Relaxed structures: N

Shear strain was applied to pure N between [001] and [110]. The strain is the decrease of the right angle between them, in hundredths of a radian. Only the atoms relaxed in the strained cells.

N (Pa-3), relaxed in rev-vdW-DF2 (VASP):
{"group": "Pa-3", "cell": {"a": 5.503}, "sites": [["N", "8c", 0.0583, 0.0583, 0.0583]]}

N (Pa-3), relaxed in vdW-DF (SIESTA):
{"group": "Pa-3", "cell": {"a": 5.468}, "sites": [["N", "8c", 0.0599, 0.0599, 0.0599]]}

N (Pa-3), +0.75% shear strain between [001] and [110], relaxed in rev-vdW-DF2 (VASP):
{"group": "P-1", "cell": {"a": 5.503, "b": 5.503, "c": 5.503, "alpha": 89.7, "beta": 89.7, "gamma": 90.0}, "sites": [["N", "2i", 0.0578, 0.0576, 0.0587], ["N", "2i", 0.0589, 0.4425, 0.5583], ["N", "2i", 0.4414, 0.9414, 0.5582], ["N", "2i", 0.4427, 0.5589, 0.0585]]}

N (Pa-3), +1.5% shear strain between [001] and [110], relaxed in vdW-DF (SIESTA):
{"group": "P-1", "cell": {"a": 5.468, "b": 5.468, "c": 5.468, "alpha": 89.39, "beta": 89.39, "gamma": 90.0}, "sites": [["N", "2i", 0.059, 0.059, 0.0605], ["N", "2i", 0.0635, 0.4458, 0.5616], ["N", "2i", 0.4392, 0.9394, 0.5598], ["N", "2i", 0.442, 0.5624, 0.0592]]}

N (Pa-3), +2.25% shear strain between [001] and [110], relaxed in rev-vdW-DF2 (VASP):
{"group": "P-1", "cell": {"a": 5.503, "b": 5.503, "c": 5.503, "alpha": 89.09, "beta": 89.09, "gamma": 90.0}, "sites": [["N", "2i", 0.0569, 0.0565, 0.0595], ["N", "2i", 0.0604, 0.4439, 0.5582], ["N", "2i", 0.4405, 0.9404, 0.5576], ["N", "2i", 0.4446, 0.5605, 0.0587]]}
